Relaxed structures: ScAlN2

One point defect at a time was put into ScAlN2: Sc vacancy; Sc interstitial; Cu interstitial. The perfect cell has 36 atoms. Its lattice was held, and the atoms relaxed.

A neutral Sc interstitial in ScAlN2 (P3m1), 36-atom cell, spin-polarized, relaxed in PBE (VASP):
37
Lattice="5.0098 -2.8924 5.2096 0 -5.7849 -5.2096 5.0098 2.8924 -5.2096" pbc="T T T"
N 4.822 -0.804 -7.383
N 6.631 -4.492 -7.271
N 3.335 -3.859 -7.248
Sc 6.703 -3.71 -5.276
Sc 5.081 -0.93 -5.201
Sc 3.347 -3.856 -5.026
N 5.074 -4.813 -4.504
N 8.271 -4.744 -4.451
N 3.405 -1.894 -4.549
N 4.98 0.968 -4.465
N 1.697 -4.933 -4.26
N 6.738 -1.66 -4.138
Al 7.418 -0.032 -3.117
Sc 3.183 -6.197 -2.751
Al 3.38 -1.899 -2.677
Al 8.33 -4.808 -2.57
Al 5.29 -4.711 -2.635
Al 4.875 0.872 -2.557
Al 1.519 -4.321 -2.436
N 3.555 -3.788 -2.379
Al 6.597 -2.142 -2.351
N 1.614 -0.948 -2.236
N 5.178 -6.549 -2.033
N 4.904 -1.038 -1.998
N 6.759 -3.911 -1.911
N 8.27 -1.173 -1.936
Sc 3.285 -3.952 -0.26
Sc 1.566 -0.965 -0.091
Sc 4.988 -6.741 0.132
Sc 4.98 -0.978 0.081
Sc 8.304 -0.904 0.115
Sc 6.67 -3.858 0.243
N 4.912 -4.779 0.673
N 3.224 -1.949 0.725
N 6.645 -1.891 0.736
Al 4.838 -4.758 2.551
Al 6.664 -1.839 2.616

A neutral Cu interstitial in ScAlN2 (P3m1), 36-atom cell, spin-polarized, relaxed in PBE (VASP):
{"group": "R3m", "cell": {"a": 10.02, "c": 15.629}, "sites": [["Al", "9b", 0.0909, 0.5455, 0.161], ["Al", "9b", 0.1092, 0.2184, 0.1683], ["Al", "9b", 0.1094, 0.5547, 0.5031], ["Cu", "3a", 0, 0, 0.5573], ["N", "9b", 0.1063, 0.5532, 0.0429], ["N", "9b", 0.1077, 0.5538, 0.3839], ["N", "9b", 0.1101, 0.2201, 0.0474], ["N", "9b", 0.218, 0.109, 0.868], ["N", "9b", 0.2192, 0.4384, 0.1931], ["N", "9b", 0.2214, 0.1107, 0.2019], ["Sc", "9b", 0.2148, 0.1074, 0.6712], ["Sc", "9b", 0.2216, 0.4433, 0.0072], ["Sc", "9b", 0.2222, 0.4444, 0.6734]]}
